Monoclinic IrRhSi2 from first principles

IrRhSi2 was modelled from IrSi (Pnma) by making a 1 + 1 superlattice of Ir and Rh (100) planes.

How was it computed?
r2SCAN: meta-GGA DFT (VASP), gave the structure
PET-OMat-S: machine-learned potential, relaxed for itself

Computing times, on virtual CPUs of a shared Intel Xeon server
Method | k-points | One run
r2SCAN (VASP) | 11×6×6 | not given
r2SCAN (GPAW) | 11×6×6 | 3.8 min on 8 CPUs
SCAN (VASP) | 11×6×6 | not given
PET-OMat-S | n/a | under 1 s on 1 CPU
PBEsol+DMFT (w2dynamics) | 12×6×6 | not given
One run is the wall time to compute the 8-atom cell from scratch, at fixed geometry with those k-points, plus any analysis of its bands, orbitals and charges, which differs between methods. DMFT's k-points and times are for primitive cells, which can have fewer atoms, and one run covers its bands and all the iterations of its loop.

The density of states is a broadened average over interpolated bands, and can be 20% or more from the value at the Fermi level itself.

Where are the atoms?
{"space_group": "P21/m (No. 11)", "abc_angstrom": [5.558, 3.157, 6.341], "angles": [90, 90.19, 90], "sites": [["Si", "2e", 0.3184, 0.75, 0.06], ["Si", "2e", 0.1851, 0.25, 0.5586], ["Rh", "2e", 0.502, 0.25, 0.2963], ["Ir", "2e", 0.0023, 0.25, 0.2047]]}

What does the calculation predict?
Property | Method and value
Formation energy (eV/atom) | r2SCAN gives −0.796, PET-OMat-S gives −0.756
Volume per atom (Å³) | r2SCAN gives 13.91, PET-OMat-S gives 14.23
Bulk modulus (GPa) | PET-OMat-S gives 200
Density of states within 0.4 eV of E_F (states/eV per atom) | r2SCAN gives 0.32

It has no band gap in r2SCAN, and the states at the Fermi level are mainly Ir d and Rh d. Dynamical mean-field theory (PBEsol+DMFT in w2dynamics; U = 4.5 eV and J = 0.67 eV on Rh d) describes the paramagnet at 600 K. Such results depend on U and J. The paramagnet is a Fermi liquid. It has a mass enhancement of 1.0 and no large unscreened d moment.

What is known of its stability?
At 0 K, PET-OMat-S finds no imaginary vibration in a supercell of 16 atoms.